Crystal record: Ir2RhPt (I4/mmm)

Ir2RhPt was derived from Ru2RhPt (I4/mmm; itself made from Rh by substitution) by replacing Ru by Ir.

Method
The DFT code relaxed the cell in PBEsol, with the DFT code's soft PAW datasets, plane waves to 420 eV, Gaussian smearing of 0.1 eV. A copy was also relaxed with the machine-learned potential SevenNet-l3i5.

Computing times, on virtual CPUs of a shared Intel Xeon (Granite Rapids) server
Method | k-points | One run
PBEsol | 14×14×14 | 89 s on 1 CPU
r2SCAN | 14×14×14 | 1.7 min on 1 CPU
SevenNet-l3i5 | n/a | under 1 s on 1 CPU
One run is the wall time to compute the 4-atom cell from scratch, at fixed geometry with those k-points, plus any analysis of its bands, orbitals and charges, which differs between methods.

The plasma energy is the unscreened one, from the bands' slopes on the Fermi surface, which was sampled on a fine grid of its own, and not on the k-mesh. It is not the plasmon's energy, which is shifted by transitions between bands. Among metals that have been measured, Drude fits to optical data mostly come within 10% of such values for simple and noble metals. They are up to about 40% lower for transition metals and their compounds, and lower still for strongly correlated ones. The mean over directions is a root mean square. Spin-orbit coupling can matter with Ir and Pt: in tests on metals with 5d elements, it lowered the plasma energy by 5% typically and 17% at most. The resistivity is only the part that phonons cause in a perfect, ordered crystal, by the Boltzmann equation with harmonic phonons and no thermal expansion. In tests, half of 39 compounds measured 1.2 to 2 times PBEsol's, in part from their defects. A third measured more, carbides often several times as much, and a few somewhat less. Spin-orbit coupling is left out, and can matter with Ir or Pt: in tests with Ta, W, Re, Ir and Pt, leaving it out put the resistivity 4 to 36% low. The mean over directions is the inverse of the mean conductivity, and is near a polycrystal's value.

Properties
Property | PBEsol | SevenNet-l3i5
Formation energy (eV/atom) | 0.043 | 0.008
Volume per atom (Å³) | 14.14 | 14.77
Resistivity from phonons at 300 K (mean over directions), in μΩ cm | 7.17 | n/a
Drude plasma energy (mean over directions), in eV | 8.66 | n/a

It has no band gap in PBEsol, and the states at the Fermi level are mainly Ir d, Rh d and Pt d.

Stability
At 0 K, PBEsol finds no imaginary vibration in a supercell of 108 atoms. In PBEsol it is unstable against its elements.

Structure
data_Ir2RhPt
_symmetry_space_group_name_H-M 'I4/mmm'
_symmetry_Int_Tables_number 139
_cell_length_a 3.835
_cell_length_b 3.835
_cell_length_c 7.69
_cell_angle_alpha 90
_cell_angle_beta 90
_cell_angle_gamma 90
loop_
_atom_site_label
_atom_site_fract_x
_atom_site_fract_y
_atom_site_fract_z
Ir1 0 0.5 0.25
Rh1 0 0 0.5
Pt1 0 0 0